Relaxed structures: MnFe2Al

In MnFe2Al, one Fe atom in 16 was replaced by Cr or Au. All runs used one cell of 32 atoms, in which the atoms and the lattice relaxed.

Cr substituting for Fe in MnFe2Al (I4/mmm), 1 in 16, spin-polarized, relaxed in PBEsol:
32
Lattice="-5.6042 -5.6098 -0.0108 -5.6042 5.6098 0.0108 5.6042 -0.0108 -5.6098" pbc="T T T"
Mn -5.596 -0.009 -5.608
Mn -2.804 2.789 -5.6
Mn 2.784 2.758 -5.568
Fe -1.378 -4.215 -4.215
Fe -4.204 -1.409 -4.203
Fe -1.397 -1.413 -4.214
Fe 1.4 -1.412 -4.217
Fe -4.204 1.394 -4.205
Fe -1.401 1.394 -4.205
Cr 1.424 1.394 -4.205
Fe -1.397 4.201 -4.195
Mn -5.621 -2.796 -2.796
Al -2.772 -2.78 -2.78
Al -5.607 -0.01 -2.801
Mn -2.804 -0.001 -2.81
Al -0.02 -0.024 -2.786
Mn 2.784 0.031 -2.841
Mn -5.596 2.797 -2.802
Al -2.805 2.804 -2.795
Fe -4.204 -4.203 -1.409
Fe -7.011 -1.405 -1.405
Fe -4.208 -1.405 -1.405
Fe -1.399 -1.405 -1.405
Fe -7.001 1.395 -1.402
Fe -4.204 1.392 -1.401
Fe -1.397 1.404 -1.398
Fe -4.204 4.205 -1.394
Al -5.607 -2.801 -0.01
Al -8.409 -0.005 -0.005
Mn -5.621 -0.015 -0.015
Al -2.772 -0.03 -0.03
Al -5.624 2.824 -0.013

Cr substituting for Fe in MnFe2Al (I4/mmm), 1 in 16, spin-polarized, relaxed in r2SCAN (doubtful):
32
Lattice="-6.1275 -5.709 -0.0026 -6.1275 5.709 0.0026 6.1275 -0.0026 -5.709" pbc="T T T"
Mn -3.035 -2.899 -5.668
Al -3.079 0.013 -5.693
Mn -3.045 2.813 -5.669
Fe -1.514 -4.284 -4.284
Fe -4.563 -1.453 -4.267
Fe -1.492 -1.434 -4.293
Fe 1.565 -1.405 -4.298
Fe -4.688 1.425 -4.281
Fe -1.501 1.425 -4.281
Cr 1.527 1.425 -4.281
Fe -1.492 4.285 -4.269
Mn -3.035 -5.668 -2.899
Al -6.142 -0.005 -2.851
Mn -3.045 0.037 -2.893
Al -3.079 2.837 -2.869
Mn -6.183 -2.807 -2.807
Al -3.017 -2.837 -2.837
Mn -0.006 -2.823 -2.823
Al -0.048 -0.034 -2.822
Fe -4.563 -4.267 -1.453
Fe -7.748 -1.428 -1.428
Fe -4.592 -1.428 -1.428
Fe -1.605 -1.428 -1.428
Fe -7.619 1.416 -1.431
Fe -4.563 1.411 -1.403
Fe -1.492 1.437 -1.422
Fe -4.59 4.281 -1.425
Al -6.142 -2.851 -0.005
Mn -6.183 -0.049 -0.049
Al -3.017 -0.019 -0.019
Mn -0.006 -0.033 -0.033
Al -6.175 2.887 -0.032

Au substituting for Fe in MnFe2Al (I4/mmm), 1 in 16, spin-polarized, relaxed in PBEsol:
32
Lattice="-5.6655 -5.6387 -0.0003 -5.6655 5.6387 0.0003 5.6655 -0.0003 -5.6387" pbc="T T T"
Al 0.018 -2.83 -5.629
Mn -5.654 0.014 -5.625
Al -2.845 0.008 -5.631
Mn -2.837 2.814 -5.633
Fe -1.407 -4.229 -4.229
Fe -4.235 -1.403 -4.233
Fe -1.413 -1.416 -4.238
Fe 1.43 -1.417 -4.225
Fe -4.242 1.409 -4.229
Fe -1.446 1.409 -4.229
Au 1.4 1.409 -4.229
Fe -1.413 4.235 -4.22
Mn -5.737 -2.753 -2.753
Al -2.786 -2.779 -2.779
Mn -8.434 -0.06 -2.759
Al -5.648 0.01 -2.829
Mn -2.837 0.005 -2.824
Al -0.052 -0.045 -2.775
Mn -5.654 2.805 -2.833
Al -2.845 2.811 -2.827
Fe -4.235 -4.233 -1.403
Fe -7.102 -1.41 -1.41
Fe -4.246 -1.41 -1.41
Fe -1.428 -1.41 -1.41
Fe -7.079 1.4 -1.415
Fe -4.235 1.414 -1.417
Fe -1.413 1.419 -1.404
Fe -4.262 4.229 -1.409
Mn -8.434 -2.759 -0.06
Mn -5.737 -0.066 -0.066
Al -2.786 -0.04 -0.04
Al -5.717 2.864 -0.044
